Relaxed structures from a DFT study of interstitial Na in HfS2 (P-3m1)

They can include metastable forms and reference structures, such as a clean host or a free molecule. Learned potentials proposed many of the starting structures, and made any amorphous part.

A periodic cell (Hf18NaS36, charge +1), relaxed in r2SCAN+rVV10:
55
Lattice="10.8913 0 0 5.4457 9.4321 0 0 0 11.7602" pbc="T T T"
S 10.892 2.075 1.275
S 7.24 8.4 1.274
S 14.54 8.398 1.274
S 3.609 2.086 1.377
S 7.279 2.088 1.375
S 9.066 5.234 1.375
S 12.715 5.236 1.373
S 5.446 5.26 1.376
S 10.893 8.395 1.369
Na 10.888 0.005 2.937
S 5.447 1.039 4.504
S 3.624 4.199 4.503
S 7.276 4.201 4.499
S 10.899 4.174 4.491
S 12.727 7.346 4.498
S 9.063 7.35 4.494
S 1.801 1.037 4.597
S 9.101 1.04 4.605
S 5.452 7.363 4.599
Hf 5.454 3.149 5.92
Hf 10.892 6.288 5.885
Hf 9.077 3.176 5.96
Hf 12.715 3.166 5.961
Hf 7.287 6.274 5.959
Hf 14.51 6.27 5.964
Hf 9.1 9.429 5.967
Hf 12.679 9.429 5.966
Hf 0.003 0 6.181
S 3.645 2.105 7.369
S 7.259 2.106 7.369
S 10.894 2.151 7.435
S 5.453 5.23 7.369
S 9.1 5.255 7.38
S 12.688 5.255 7.374
S 7.312 8.357 7.437
S 10.894 8.355 7.378
S 14.48 8.359 7.434
S 1.863 1.078 10.199
S 9.03 1.078 10.198
S 5.446 7.284 10.201
S 5.445 1.076 10.253
S 3.653 4.18 10.256
S 7.239 4.181 10.261
S 10.892 4.205 10.263
S 9.088 7.333 10.264
S 12.694 7.331 10.262
Hf 0.003 0.007 11.454
Hf 3.659 0.006 11.668
Hf 7.237 0.006 11.666
Hf 5.442 3.142 11.749
Hf 1.833 3.168 11.67
Hf 9.059 3.164 11.674
Hf 3.622 6.268 11.67
Hf 7.269 6.267 11.676
Hf 10.888 6.285 11.713

A periodic cell (Hf36NaS72, charge +1), relaxed in r2SCAN+rVV10:
109
Lattice="10.8913 -6.2881 -5.8801 0 12.5762 -5.8801 10.8913 6.2881 5.8801" pbc="T T T"
Na 10.891 6.289 -8.826
S 10.893 -2.055 -7.371
S 3.665 10.464 -7.371
S 18.12 10.463 -7.372
S 9.077 1.09 -7.285
S 12.707 1.09 -7.285
S 5.481 7.319 -7.285
S 16.304 7.319 -7.285
S 7.295 10.462 -7.286
S 14.488 10.463 -7.285
S 7.292 4.212 -7.248
S 14.492 4.211 -7.248
S 10.892 10.448 -7.248
S 10.891 4.228 -7.137
S 9.105 7.322 -7.137
S 12.678 7.322 -7.137
Hf 7.257 0.003 -5.879
Hf 10.892 0.003 -5.881
Hf 5.441 3.144 -5.87
Hf 16.344 3.143 -5.87
Hf 3.629 6.287 -5.879
Hf 5.447 9.434 -5.881
Hf 16.337 9.434 -5.881
Hf 9.056 3.124 -5.78
Hf 12.727 3.125 -5.781
Hf 7.232 6.284 -5.78
Hf 14.552 6.284 -5.781
Hf 9.068 9.463 -5.781
Hf 12.716 9.463 -5.781
Hf 10.892 6.291 -5.547
S 10.892 -4.223 -4.626
S 1.788 11.547 -4.626
S 19.996 11.547 -4.626
S 9.078 -1.085 -4.476
S 12.706 -1.085 -4.476
S 3.597 8.408 -4.476
S 18.186 8.408 -4.476
S 5.411 11.549 -4.476
S 16.372 11.549 -4.476
S 7.232 2.072 -4.406
S 10.891 2.061 -4.389
S 14.552 2.072 -4.407
S 5.408 5.231 -4.406
S 16.376 5.23 -4.407
S 7.229 8.405 -4.389
S 14.555 8.406 -4.389
S 9.068 11.57 -4.407
S 12.716 11.57 -4.407
S 9.023 5.212 -4.3
S 12.761 5.212 -4.301
S 10.892 8.449 -4.301
S 1.87 1.082 -1.581
S 19.914 1.082 -1.58
S 10.892 16.708 -1.58
S 5.485 1.064 -1.473
S 16.298 1.064 -1.473
S 3.662 4.222 -1.473
S 18.122 4.222 -1.472
S 9.069 13.586 -1.473
S 12.715 13.586 -1.473
S 9.083 1.043 -1.43
S 12.701 1.043 -1.43
S 7.265 4.197 -1.434
S 10.892 4.192 -1.429
S 14.519 4.197 -1.434
S 5.443 7.348 -1.43
S 9.074 7.341 -1.429
S 12.71 7.34 -1.429
S 16.341 7.348 -1.43
S 7.252 10.481 -1.43
S 10.892 10.479 -1.434
S 14.533 10.481 -1.429
Hf 3.661 0.01 -0.1
Hf 18.123 0.01 -0.1
Hf 1.837 3.169 -0.1
Hf 19.948 3.169 -0.1
Hf 9.068 15.693 -0.1
Hf 12.716 15.693 -0.1
Hf 7.264 0.006 0
Hf 10.892 0.009 0.01
Hf 14.52 0.006 0
Hf 5.451 3.149 -0.008
Hf 9.077 3.146 0
Hf 12.708 3.146 0.001
Hf 16.332 3.15 -0.008
Hf 3.636 6.291 0
Hf 7.261 6.291 0.001
Hf 10.892 6.291 0
Hf 14.523 6.291 0.001
Hf 9.077 9.435 0.001
Hf 12.707 9.435 0.001
Hf 7.264 12.575 0.001
Hf 10.892 12.573 -0.008
S 3.6 2.081 1.369
S 7.252 2.1 1.431
S 10.892 2.103 1.436
S 14.532 2.1 1.432
S 18.184 2.081 1.368
S 5.443 5.234 1.431
S 9.075 5.242 1.43
S 12.709 5.242 1.43
S 16.341 5.234 1.432
S 7.266 8.385 1.436
S 10.892 8.389 1.43
S 14.519 8.385 1.436
S 9.083 11.539 1.432
S 12.701 11.539 1.432
S 10.892 14.71 1.369
Hf 10.892 6.29 5.544

A periodic cell (Hf18NaS36, charge +1), relaxed in HSE06:
55
Lattice="10.8913 0 0 5.4457 9.4321 0 0 0 11.7602" pbc="T T T"
S 10.891 2.07 1.273
S 7.236 8.402 1.272
S 14.546 8.402 1.271
S 3.606 2.085 1.379
S 7.282 2.086 1.375
S 9.062 5.233 1.376
S 12.718 5.235 1.374
S 5.445 5.264 1.374
S 10.891 8.398 1.369
Na 10.891 0.003 2.937
S 5.448 1.036 4.504
S 3.621 4.199 4.501
S 7.282 4.203 4.5
S 10.897 4.171 4.491
S 12.728 7.349 4.501
S 9.061 7.352 4.492
S 1.795 1.035 4.6
S 9.108 1.038 4.605
S 5.453 7.367 4.603
Hf 5.454 3.15 5.912
Hf 10.89 6.286 5.877
Hf 9.079 3.174 5.958
Hf 12.714 3.168 5.958
Hf 7.289 6.275 5.957
Hf 14.509 6.269 5.96
Hf 9.101 9.428 5.963
Hf 12.683 9.431 5.964
Hf 0.003 0 6.189
S 3.646 2.106 7.36
S 7.257 2.108 7.362
S 10.896 2.156 7.434
S 5.454 5.231 7.361
S 9.102 5.255 7.374
S 12.684 5.257 7.369
S 7.316 8.355 7.436
S 10.896 8.353 7.37
S 14.475 8.355 7.434
S 1.867 1.082 10.2
S 9.025 1.081 10.2
S 5.445 7.279 10.203
S 5.445 1.079 10.259
S 3.655 4.179 10.262
S 7.235 4.179 10.266
S 10.893 4.205 10.271
S 9.09 7.333 10.272
S 12.69 7.33 10.27
Hf 0.004 0.006 11.447
Hf 3.658 0.008 11.671
Hf 7.237 0.006 11.669
Hf 1.833 3.167 11.674
Hf 9.059 3.164 11.676
Hf 3.62 6.269 11.673
Hf 7.269 6.267 11.677
Hf 10.888 6.284 11.721
Hf 5.441 3.141 11.755

A periodic cell (Hf18NaS36, net moment 1 μB), relaxed in HSE06:
55
Lattice="10.8913 0 0 5.4457 9.4321 0 0 0 11.7602" pbc="T T T"
S 10.889 2.07 1.271
S 7.238 8.397 1.271
S 14.539 8.397 1.276
S 3.61 2.081 1.379
S 7.275 2.083 1.376
S 9.062 5.229 1.366
S 12.719 5.23 1.372
S 5.441 5.257 1.374
S 10.893 8.391 1.367
Na 0.001 0.002 2.937
S 5.447 1.044 4.505
S 3.621 4.204 4.502
S 7.281 4.207 4.51
S 10.902 4.178 4.495
S 9.066 7.354 4.494
S 12.726 7.353 4.499
S 1.802 1.039 4.596
S 9.105 1.042 4.604
S 5.454 7.366 4.604
Hf 5.448 3.15 5.923
Hf 10.895 6.29 5.894
Hf 1.829 3.167 5.968
Hf 9.08 3.173 5.963
Hf 7.289 6.279 5.964
Hf 14.506 6.272 5.965
Hf 9.105 9.428 5.971
Hf 12.681 9.429 5.967
Hf 0.002 0 6.175
S 3.647 2.101 7.377
S 7.257 2.105 7.374
S 10.894 2.15 7.435
S 5.452 5.232 7.375
S 9.099 5.252 7.381
S 12.69 5.252 7.384
S 7.31 8.357 7.438
S 10.899 8.354 7.387
S 14.478 8.356 7.442
S 1.863 1.08 10.192
S 5.442 1.079 10.243
S 9.031 1.08 10.196
S 3.65 4.184 10.247
S 5.447 7.285 10.2
S 7.239 4.183 10.257
S 10.894 4.204 10.258
S 9.088 7.335 10.26
S 12.692 7.335 10.254
Hf 0.003 0.005 11.459
Hf 3.659 0.01 11.667
Hf 7.234 0.007 11.661
Hf 5.438 3.14 11.74
Hf 1.837 3.164 11.67
Hf 9.056 3.159 11.67
Hf 7.265 6.266 11.671
Hf 10.893 6.285 11.71
Hf 14.509 6.269 11.664

A periodic cell (Hf18NaS36, charge +1), relaxed in DD-RSH-CAM:
55
Lattice="10.8913 0 0 5.4457 9.4321 0 0 0 11.7602" pbc="T T T"
S 10.891 2.067 1.276
S 7.234 8.403 1.276
S 14.549 8.403 1.276
S 3.607 2.084 1.383
S 7.282 2.084 1.38
S 9.062 5.234 1.379
S 12.719 5.235 1.377
S 5.444 5.266 1.38
S 10.891 8.4 1.374
Na 10.891 0.003 2.937
S 5.449 1.035 4.5
S 3.621 4.199 4.497
S 7.281 4.202 4.497
S 10.897 4.169 4.488
S 9.06 7.353 4.489
S 12.73 7.351 4.496
S 1.793 1.034 4.596
S 9.109 1.036 4.6
S 5.452 7.369 4.598
Hf 5.453 3.15 5.911
Hf 10.892 6.288 5.875
Hf 9.079 3.171 5.958
Hf 12.716 3.167 5.958
Hf 7.287 6.275 5.956
Hf 14.509 6.269 5.959
Hf 9.1 9.429 5.962
Hf 12.685 9.431 5.963
Hf 0.002 0 6.19
S 3.646 2.106 7.364
S 7.256 2.107 7.365
S 10.897 2.158 7.438
S 5.453 5.231 7.364
S 9.104 5.255 7.375
S 12.684 5.257 7.371
S 7.317 8.355 7.439
S 10.896 8.354 7.373
S 14.474 8.354 7.438
S 1.868 1.082 10.195
S 9.024 1.081 10.196
S 5.445 7.277 10.197
S 5.445 1.08 10.258
S 3.656 4.179 10.26
S 7.234 4.179 10.263
S 10.892 4.206 10.269
S 9.088 7.332 10.269
S 12.691 7.33 10.267
Hf 0.004 0.005 11.444
Hf 3.657 0.008 11.672
Hf 7.238 0.005 11.669
Hf 1.833 3.166 11.675
Hf 9.058 3.163 11.677
Hf 3.621 6.27 11.673
Hf 7.268 6.267 11.678
Hf 10.888 6.285 11.722
Hf 5.442 3.142 11.758

A periodic cell (Hf18NaS36, net moment 1 μB), relaxed in DD-RSH-CAM:
55
Lattice="10.8913 0 0 5.4457 9.4321 0 0 0 11.7602" pbc="T T T"
S 10.889 2.069 1.276
S 7.237 8.397 1.276
S 14.541 8.398 1.282
S 3.61 2.081 1.385
S 7.276 2.083 1.382
S 9.062 5.228 1.372
S 12.719 5.229 1.377
S 5.441 5.258 1.381
S 10.893 8.391 1.372
Na 0.001 0.002 2.937
S 5.447 1.044 4.5
S 3.62 4.205 4.497
S 7.282 4.208 4.503
S 10.901 4.177 4.488
S 9.065 7.354 4.488
S 12.726 7.353 4.493
S 1.801 1.038 4.591
S 9.106 1.042 4.599
S 5.455 7.368 4.599
Hf 5.449 3.15 5.921
Hf 10.895 6.29 5.892
Hf 1.827 3.167 5.966
Hf 9.081 3.174 5.962
Hf 7.289 6.279 5.962
Hf 14.506 6.272 5.963
Hf 9.105 9.427 5.97
Hf 12.682 9.429 5.965
Hf 0.002 0 6.176
S 3.647 2.101 7.379
S 7.257 2.105 7.377
S 10.894 2.151 7.439
S 5.452 5.232 7.378
S 9.1 5.252 7.384
S 12.689 5.252 7.387
S 7.311 8.356 7.442
S 10.899 8.353 7.389
S 14.478 8.355 7.446
S 1.864 1.081 10.188
S 5.442 1.08 10.241
S 9.03 1.081 10.192
S 3.65 4.184 10.245
S 5.447 7.284 10.197
S 7.239 4.183 10.254
S 10.893 4.204 10.255
S 9.088 7.334 10.257
S 12.691 7.334 10.252
Hf 0.003 0.005 11.458
Hf 3.659 0.01 11.668
Hf 7.235 0.007 11.662
Hf 5.439 3.141 11.742
Hf 1.837 3.164 11.671
Hf 9.057 3.159 11.671
Hf 3.618 6.269 11.666
Hf 7.265 6.266 11.673
Hf 10.893 6.284 11.712
